Relaxed structures: GaAl2BN4

Hydrostatic pressure was applied to GaAl2BN4. The atoms and the lattice relaxed at each pressure.

GaAl2BN4 (I-42m), relaxed in rMS-RPBEl (VASP):
{"group": "I-42m", "cell": {"a": 4.269, "c": 8.355}, "sites": [["Al", "4d", 0, 0.5, 0.25], ["B", "2a", 0, 0, 0], ["Ga", "2b", 0, 0, 0.5], ["N", "8i", 0.2146, 0.2146, 0.1171]]}

GaAl2BN4 (I-42m), at 3 GPa, relaxed in r2SCAN (VASP):
{"group": "I-42m", "cell": {"a": 4.228, "c": 8.27}, "sites": [["Al", "4d", 0, 0.5, 0.25], ["B", "2a", 0, 0, 0], ["Ga", "2b", 0, 0, 0.5], ["N", "8i", 0.2149, 0.2149, 0.1175]]}

GaAl2BN4 (I-42m), at 3 GPa, relaxed in PBEsol (VASP):
{"group": "I-42m", "cell": {"a": 4.224, "c": 8.283}, "sites": [["Al", "4d", 0, 0.5, 0.25], ["B", "2a", 0, 0, 0], ["Ga", "2b", 0, 0, 0.5], ["N", "8i", 0.2142, 0.2142, 0.1166]]}

GaAl2BN4 (I-42m), at 3 GPa, relaxed in rMS-RPBEl (VASP):
{"group": "I-42m", "cell": {"a": 4.251, "c": 8.315}, "sites": [["Al", "4d", 0, 0.5, 0.25], ["B", "2a", 0, 0, 0], ["Ga", "2b", 0, 0, 0.5], ["N", "8i", 0.2146, 0.2146, 0.1171]]}

GaAl2BN4 (I-42m), at 6 GPa, relaxed in r2SCAN (VASP):
{"group": "I-42m", "cell": {"a": 4.212, "c": 8.237}, "sites": [["Al", "4d", 0, 0.5, 0.25], ["B", "2a", 0, 0, 0], ["Ga", "2b", 0, 0, 0.5], ["N", "8i", 0.2149, 0.2149, 0.1175]]}

GaAl2BN4 (I-42m), at 6 GPa, relaxed in PBEsol (VASP):
{"group": "I-42m", "cell": {"a": 4.207, "c": 8.249}, "sites": [["Al", "4d", 0, 0.5, 0.25], ["B", "2a", 0, 0, 0], ["Ga", "2b", 0, 0, 0.5], ["N", "8i", 0.2142, 0.2142, 0.1166]]}

GaAl2BN4 (I-42m), at 6 GPa, relaxed in rMS-RPBEl (VASP):
{"group": "I-42m", "cell": {"a": 4.235, "c": 8.279}, "sites": [["Al", "4d", 0, 0.5, 0.25], ["B", "2a", 0, 0, 0], ["Ga", "2b", 0, 0, 0.5], ["N", "8i", 0.2146, 0.2146, 0.117]]}

GaAl2BN4 (I-42m), at 9 GPa, relaxed in r2SCAN (VASP):
{"group": "I-42m", "cell": {"a": 4.196, "c": 8.205}, "sites": [["Al", "4d", 0, 0.5, 0.25], ["B", "2a", 0, 0, 0], ["Ga", "2b", 0, 0, 0.5], ["N", "8i", 0.2149, 0.2149, 0.1175]]}

GaAl2BN4 (I-42m), at 9 GPa, relaxed in PBEsol (VASP):
{"group": "I-42m", "cell": {"a": 4.191, "c": 8.217}, "sites": [["Al", "4d", 0, 0.5, 0.25], ["B", "2a", 0, 0, 0], ["Ga", "2b", 0, 0, 0.5], ["N", "8i", 0.2142, 0.2142, 0.1166]]}

GaAl2BN4 (I-42m), at 9 GPa, relaxed in rMS-RPBEl (VASP):
{"group": "I-42m", "cell": {"a": 4.214, "c": 8.263}, "sites": [["Al", "4d", 0, 0.5, 0.25], ["B", "2a", 0, 0, 0], ["Ga", "2b", 0, 0, 0.5], ["N", "8i", 0.2147, 0.2147, 0.117]]}
